Relaxed structures: Cu10InSn

In Cu10InSn, every Cu atom was replaced by Ag or Au. Each began in the structure of Cu10InSn, and the atoms and the lattice relaxed within its symmetry.

Cu10InSn (C2/m), relaxed in vdW-DF3-opt2 (Quantum ESPRESSO):
{"group": "C2/m", "cell": {"a": 7.739, "b": 7.7, "c": 5.653, "beta": 109.88}, "sites": [["Cu", "4e", 0.25, 0.25, 0], ["Cu", "4i", 0.1631, 0, 0.6517], ["Cu", "4i", 0.1636, 0.5, 0.655], ["Cu", "8j", 0.088, 0.2502, 0.3513], ["In", "2a", 0, 0, 0], ["Sn", "2b", 0, 0.5, 0]]}

Cu10InSn (C2/m), relaxed in r2SCAN+SOC (our DFT code):
{"group": "C2/m", "cell": {"a": 7.738, "b": 7.698, "c": 5.611, "beta": 110.04}, "sites": [["Cu", "4e", 0.25, 0.25, 0], ["Cu", "4i", 0.1632, 0, 0.6508], ["Cu", "4i", 0.1633, 0.5, 0.6552], ["Cu", "8j", 0.0879, 0.2505, 0.3512], ["In", "2a", 0, 0, 0], ["Sn", "2b", 0, 0.5, 0]]}

Ag10InSn (C2/m), relaxed in PBEsol (our DFT code):
{"group": "C2/m", "cell": {"a": 8.374, "b": 8.361, "c": 6.354, "beta": 109.23}, "sites": [["Ag", "4e", 0.25, 0.25, 0], ["Ag", "4i", 0.1656, 0, 0.6645], ["Ag", "4i", 0.1667, 0.5, 0.6651], ["Ag", "8j", 0.085, 0.2493, 0.3397], ["In", "2a", 0, 0, 0], ["Sn", "2b", 0, 0.5, 0]]}

Ag10InSn (C2/m), relaxed in vdW-DF3-opt2 (Quantum ESPRESSO):
{"group": "C2/m", "cell": {"a": 8.422, "b": 8.43, "c": 6.404, "beta": 109.19}, "sites": [["Ag", "4e", 0.25, 0.25, 0], ["Ag", "4i", 0.1654, 0, 0.6645], ["Ag", "4i", 0.1668, 0.5, 0.6645], ["Ag", "8j", 0.085, 0.2491, 0.3398], ["In", "2a", 0, 0, 0], ["Sn", "2b", 0, 0.5, 0]]}

Ag10InSn (C2/m), relaxed in r2SCAN+SOC (our DFT code):
{"group": "C2/m", "cell": {"a": 8.487, "b": 8.478, "c": 6.404, "beta": 109.33}, "sites": [["Ag", "4e", 0.25, 0.25, 0], ["Ag", "4i", 0.1652, 0, 0.6638], ["Ag", "4i", 0.1669, 0.5, 0.6647], ["Ag", "8j", 0.085, 0.2493, 0.3397], ["In", "2a", 0, 0, 0], ["Sn", "2b", 0, 0.5, 0]]}

Ag10InSn (C2/m), relaxed in HSE06 (our DFT code):
{"group": "C2/m", "cell": {"a": 8.618, "b": 8.616, "c": 6.354, "beta": 109.78}, "sites": [["Ag", "4e", 0.25, 0.25, 0], ["Ag", "4i", 0.1657, 0, 0.6642], ["Ag", "4i", 0.1669, 0.5, 0.6663], ["Ag", "8j", 0.0846, 0.2498, 0.3382], ["In", "2a", 0, 0, 0], ["Sn", "2b", 0, 0.5, 0]]}

Au10InSn (C2/m), relaxed in PBEsol (our DFT code):
{"group": "C2/m", "cell": {"a": 8.384, "b": 8.417, "c": 6.398, "beta": 109.31}, "sites": [["Au", "4e", 0.25, 0.25, 0], ["Au", "4i", 0.1669, 0.5, 0.6671], ["Au", "4i", 0.1673, 0, 0.6705], ["Au", "8j", 0.0849, 0.2474, 0.3392], ["In", "2a", 0, 0, 0], ["Sn", "2b", 0, 0.5, 0]]}

Au10InSn (C2/m), relaxed in vdW-DF3-opt2 (Quantum ESPRESSO):
{"group": "C2/m", "cell": {"a": 8.494, "b": 8.483, "c": 6.45, "beta": 109.44}, "sites": [["Au", "4e", 0.25, 0.25, 0], ["Au", "4i", 0.1668, 0, 0.6707], ["Au", "4i", 0.1672, 0.5, 0.6659], ["Au", "8j", 0.0849, 0.2471, 0.3394], ["In", "2a", 0, 0, 0], ["Sn", "2b", 0, 0.5, 0]]}

Au10InSn (C2/m), relaxed in r2SCAN+SOC (our DFT code):
{"group": "C2/m", "cell": {"a": 8.443, "b": 8.466, "c": 6.434, "beta": 109.33}, "sites": [["Au", "4e", 0.25, 0.25, 0], ["Au", "4i", 0.167, 0.5, 0.6677], ["Au", "4i", 0.1674, 0, 0.6707], ["Au", "8j", 0.0849, 0.2471, 0.3392], ["In", "2a", 0, 0, 0], ["Sn", "2b", 0, 0.5, 0]]}

Au10InSn (C2/m), relaxed in HSE06 (our DFT code):
{"group": "C2/m", "cell": {"a": 8.495, "b": 8.545, "c": 6.4, "beta": 109.33}, "sites": [["Au", "4e", 0.25, 0.25, 0], ["Au", "4i", 0.1669, 0.5, 0.6686], ["Au", "4i", 0.1673, 0, 0.6699], ["Au", "8j", 0.0849, 0.2478, 0.3385], ["In", "2a", 0, 0, 0], ["Sn", "2b", 0, 0.5, 0]]}
